Relaxed structures: In2Al3Sb5

The amount of Si in In2Al3Sb5 was varied, by putting it in place of one In atom (site 1 of 2) in cells of 70, 40 and 20 atoms. In each cell the atoms and the lattice relaxed.

Si substituting for In (site 1 of 2) in In2Al3Sb5 (R3m), 7.14% Si, relaxed in PBEsol:
{"group": "R3", "cell": {"a": 11.757, "c": 54.638}, "sites": [["Al", "3a", 0, 0, 0.4012], ["Al", "3a", 0, 0, 0.5998], ["Al", "3a", 0, 0, 0.799], ["Al", "9b", 0.0455, 0.2375, 0.4654], ["Al", "9b", 0.0465, 0.2339, 0.0676], ["Al", "9b", 0.0478, 0.2385, 0.2666], ["Al", "9b", 0.1424, 0.7142, 0.799], ["Al", "9b", 0.1433, 0.7139, 0.6009], ["Al", "9b", 0.1441, 0.7161, 0.4013], ["In", "3a", 0, 0, 0.199], ["In", "9b", 0.0472, 0.2384, 0.8658], ["In", "9b", 0.0565, 0.2407, 0.6666], ["In", "9b", 0.1399, 0.711, 0.1992], ["In", "9b", 0.1435, 0.7174, 0.9999], ["Sb", "3a", 0, 0, 0.1474], ["Sb", "3a", 0, 0, 0.3526], ["Sb", "3a", 0, 0, 0.5514], ["Sb", "3a", 0, 0, 0.7501], ["Sb", "3a", 0, 0, 0.9521], ["Sb", "9b", 0.0431, 0.2238, 0.0184], ["Sb", "9b", 0.0447, 0.2377, 0.4162], ["Sb", "9b", 0.0475, 0.2382, 0.8142], ["Sb", "9b", 0.0475, 0.2377, 0.6152], ["Sb", "9b", 0.0491, 0.239, 0.218], ["Sb", "9b", 0.1417, 0.7142, 0.75], ["Sb", "9b", 0.1418, 0.7123, 0.1475], ["Sb", "9b", 0.1436, 0.7145, 0.9485], ["Sb", "9b", 0.145, 0.7132, 0.5523], ["Sb", "9b", 0.1473, 0.7231, 0.3528], ["Si", "3a", 0, 0, 0.001]]}

Si substituting for In (site 1 of 2) in In2Al3Sb5 (R3m), 12.5% Si, relaxed in PBEsol:
{"group": "R3m", "cell": {"a": 8.896, "c": 54.355}, "sites": [["Al", "3a", 0, 0, 0.2026], ["Al", "3a", 0, 0, 0.4005], ["Al", "3a", 0, 0, 0.5981], ["Al", "9b", 0.005, 0.5025, 0.5993], ["Al", "9b", 0.1676, 0.3353, 0.534], ["Al", "9b", 0.1678, 0.3357, 0.7322], ["In", "3a", 0, 0, 0.7991], ["In", "9b", 0.0016, 0.5008, 0.8012], ["In", "9b", 0.168, 0.336, 0.3335], ["Sb", "3a", 0, 0, 0.0476], ["Sb", "3a", 0, 0, 0.2523], ["Sb", "3a", 0, 0, 0.4493], ["Sb", "3a", 0, 0, 0.6468], ["Sb", "3a", 0, 0, 0.8513], ["Sb", "9b", 0.0009, 0.5004, 0.0517], ["Sb", "9b", 0.0018, 0.5009, 0.853], ["Sb", "9b", 0.0142, 0.5071, 0.6486], ["Sb", "9b", 0.1671, 0.3343, 0.5832], ["Sb", "9b", 0.1688, 0.3376, 0.781], ["Si", "3a", 0, 0, 0.9987]]}

Si substituting for In (site 1 of 2) in In2Al3Sb5 (R3m), 25% Si, relaxed in PBEsol:
20
Lattice="4.4594 0 0 -2.2297 -3.862 0 0 -2.5746 -35.6006" pbc="T T T"
Sb 0 -2.575 -33.106
Al 2.23 -3.862 -32.345
Sb 2.23 -3.862 -29.691
In 0 -5.149 -28.651
Sb 0 -5.149 -25.84
Al 0 -2.575 -25.015
Sb 0 -2.575 -22.344
Al 2.23 -3.862 -21.513
Sb 2.23 -3.862 -18.858
In 0 -5.149 -17.824
Sb 2.23 -1.287 -15.007
Al 0 -2.575 -14.186
Sb 0 -2.575 -11.528
In 2.23 -3.862 -10.495
Sb 2.23 -3.862 -7.676
Al 2.23 -1.287 -6.865
Sb 2.23 -1.287 -4.185
Al 0 -2.575 -3.387
Sb 0 -2.575 -0.7
Si 2.23 -3.862 -0.091
